Relaxed structures: Cu2GeS3

Films of Cu2GeS3 with (010) faces were cut to different thicknesses. Each has the bulk's composition, and bare surfaces. Indices refer to the conventional cell of the ordered crystal (Cc). The in-plane lattice was held at the bulk's, and all atoms relaxed.

The (010) surface of Cu2GeS3 (Cc), 5.6 Å film, relaxed in r2SCAN (VASP):
12
Lattice="6.4408 0.0086 0 -2.0999 6.0677 0 0 0 16.7169" pbc="T T F"
S 6.405 0.075 6.239
S 2.163 3 6.344
Ge 0.327 2.053 7.049
Cu 2.476 5.102 7.092
S -1.103 3.21 8.258
Cu -1.166 5.597 8.278
Cu 3.104 2.567 8.439
S 3.167 0.18 8.459
Cu 0.306 2.064 9.625
Ge 2.497 5.091 9.668
S 4.333 6.038 10.373
S 2.135 3.104 10.478

The (010) surface of Cu2GeS3 (Cc), 11.2 Å film, relaxed in r2SCAN (VASP):
24
Lattice="6.4408 0.0086 0 -2.0999 6.0677 0 0 0 22.2969" pbc="T T F"
S 2.195 3.06 6.237
S 0.095 0.043 6.32
Ge 0.405 2.088 6.996
Cu 2.572 5.111 7.002
Cu 3.144 2.365 8.194
S 5.369 3.08 8.28
Cu -1.023 5.375 8.253
S 3.237 0.067 8.406
S 6.396 0.066 10.193
Cu 0.031 2.386 10.171
S 2.222 3.084 10.203
Ge 2.101 5.29 10.203
S 3.176 0.061 12.104
Cu 3.252 2.39 12.126
S -0.998 3.08 12.094
Ge -1.119 5.286 12.094
S 0.017 0.063 13.891
S 2.148 3.076 14.017
Cu 2.197 5.379 14.044
Cu -0.076 2.361 14.103
Ge 3.625 2.092 15.301
Cu -0.649 5.107 15.295
S 3.315 0.048 15.977
S -1.025 3.055 16.06

The (010) surface of Cu2GeS3 (Cc), 11.2 Å film, relaxed in PBEsol (GPAW):
24
Lattice="6.4355 0.0006 0 -2.1057 6.0458 0 0 0 22.2969" pbc="T T F"
S 0.104 0.031 6.342
S 2.209 3.064 6.252
Cu 2.582 5.094 7.049
Ge 0.427 2.077 7.072
Cu 3.113 2.347 8.211
S 5.325 3.064 8.316
Cu -1.048 5.346 8.281
S 3.21 0.064 8.393
S 6.398 0.072 10.178
Cu 0.044 2.378 10.158
S 2.226 3.045 10.215
Ge 2.092 5.271 10.204
S 3.18 0.072 12.119
Cu 3.262 2.378 12.138
S -0.992 3.045 12.082
Ge -1.126 5.271 12.093
S -0.007 0.064 13.904
S 2.107 3.064 13.98
Cu 2.17 5.346 14.016
Cu -0.105 2.346 14.085
Ge 3.645 2.077 15.225
Cu -0.635 5.093 15.248
S 3.322 0.031 15.954
S -1.008 3.064 16.045

The (010) surface of Cu2GeS3 (Cc), 16.7 Å film, relaxed in r2SCAN (VASP):
36
Lattice="6.4408 0.0086 0 -2.0999 6.0677 0 0 0 27.877" pbc="T T F"
S 2.217 3.056 6.213
S 0.126 0.028 6.302
Ge 0.429 2.076 6.968
Cu 2.598 5.107 6.987
Cu 3.157 2.363 8.175
Cu -0.997 5.347 8.233
S -1.05 3.05 8.261
S 3.259 0.06 8.383
S -0.012 0.034 10.192
Cu 0.048 2.363 10.153
S 2.235 3.073 10.184
Ge 2.129 5.281 10.176
S 3.201 0.06 12.076
Cu 3.266 2.367 12.089
S -0.993 3.058 12.07
Ge -1.084 5.265 12.103
S 0.036 0.042 13.894
Cu 2.231 5.366 13.925
Cu 0.06 2.328 13.952
S 2.207 3.08 13.982
S 3.277 0.028 15.807
Ge 3.186 2.235 15.774
S -1.07 3.09 15.801
Cu -1.004 5.397 15.788
S 0.065 0.035 17.693
Ge -0.042 2.243 17.701
S 2.158 3.072 17.685
Cu 2.219 5.401 17.724
S -1.012 3.09 19.494
S 3.22 0.02 19.616
Cu 3.274 2.317 19.644
Cu -1.114 5.392 19.702
Cu 0.428 2.069 20.89
Ge 2.599 5.114 20.909
S 2.296 3.066 21.575
S 0.047 0.018 21.664
